Relaxed structures: PbCd2SeTe2

In PbCd2SeTe2, a fraction x of the Cd atoms was replaced by Hg. Every composition used one cell of 12 atoms with 4 of these sites, and the atoms and the lattice relaxed.

Pb2Cd3HgSe2Te4 (Cm), relaxed in PBEsol (VASP):
{"group": "Cm", "cell": {"a": 16.317, "b": 4.515, "c": 10.9, "beta": 106.85}, "sites": [["Cd", "2a", 0.1389, 0.5, 0.2897], ["Cd", "2a", 0.1869, 0.5, 0.8628], ["Cd", "2a", 0.3233, 0, 0.6341], ["Hg", "2a", 0.4754, 0.5, 0.9652], ["Pb", "2a", 0.0197, 0, 0.5817], ["Pb", "2a", 0.3475, 0, 0.2641], ["Se", "2a", 0.0267, 0.5, 0.4197], ["Se", "2a", 0.1984, 0, 0.7406], ["Te", "2a", 0.1418, 0, 0.139], ["Te", "2a", 0.3071, 0.5, 0.4737], ["Te", "2a", 0.3401, 0.5, 0.0678], ["Te", "2a", 0.4941, 0, 0.8117]]}

PbCdHgSeTe2 (Cm), relaxed in PBEsol (VASP):
{"group": "Cm", "cell": {"a": 16.609, "b": 4.471, "c": 10.855, "beta": 105.36}, "sites": [["Cd", "2a", 0.304, 0, 0.6391], ["Cd", "2a", 0.4903, 0.5, 0.9524], ["Hg", "2a", 0.134, 0.5, 0.2771], ["Hg", "2a", 0.2328, 0.5, 0.8824], ["Pb", "2a", 0.0058, 0, 0.576], ["Pb", "2a", 0.3474, 0, 0.2734], ["Se", "2a", 0.0219, 0.5, 0.4128], ["Se", "2a", 0.182, 0, 0.7537], ["Te", "2a", 0.1467, 0, 0.1288], ["Te", "2a", 0.2964, 0.5, 0.4752], ["Te", "2a", 0.3682, 0.5, 0.0893], ["Te", "2a", 0.4706, 0, 0.7898]]}

Pb2CdHg3Se2Te4 (Cm), relaxed in PBEsol (VASP):
{"group": "Cm", "cell": {"a": 16.593, "b": 4.481, "c": 10.851, "beta": 105.31}, "sites": [["Cd", "2a", 0.4882, 0.5, 0.955], ["Hg", "2a", 0.134, 0.5, 0.2774], ["Hg", "2a", 0.23, 0.5, 0.8795], ["Hg", "2a", 0.3092, 0, 0.6412], ["Pb", "2a", 0.0056, 0, 0.5751], ["Pb", "2a", 0.3465, 0, 0.2745], ["Se", "2a", 0.0213, 0.5, 0.4128], ["Se", "2a", 0.1825, 0, 0.7505], ["Te", "2a", 0.1458, 0, 0.1294], ["Te", "2a", 0.2967, 0.5, 0.4734], ["Te", "2a", 0.3648, 0.5, 0.088], ["Te", "2a", 0.4753, 0, 0.7934]]}

PbHg2SeTe2 (Cm), relaxed in PBEsol (VASP):
{"group": "Cm", "cell": {"a": 16.596, "b": 4.482, "c": 10.848, "beta": 105.13}, "sites": [["Hg", "2a", 0.1345, 0.5, 0.2781], ["Hg", "2a", 0.2307, 0.5, 0.8815], ["Hg", "2a", 0.3069, 0, 0.6409], ["Hg", "2a", 0.4903, 0.5, 0.9535], ["Pb", "2a", 0.0053, 0, 0.5755], ["Pb", "2a", 0.3467, 0, 0.2739], ["Se", "2a", 0.0211, 0.5, 0.4125], ["Se", "2a", 0.1816, 0, 0.7527], ["Te", "2a", 0.1468, 0, 0.1301], ["Te", "2a", 0.2966, 0.5, 0.4736], ["Te", "2a", 0.3661, 0.5, 0.0882], ["Te", "2a", 0.4733, 0, 0.7895]]}
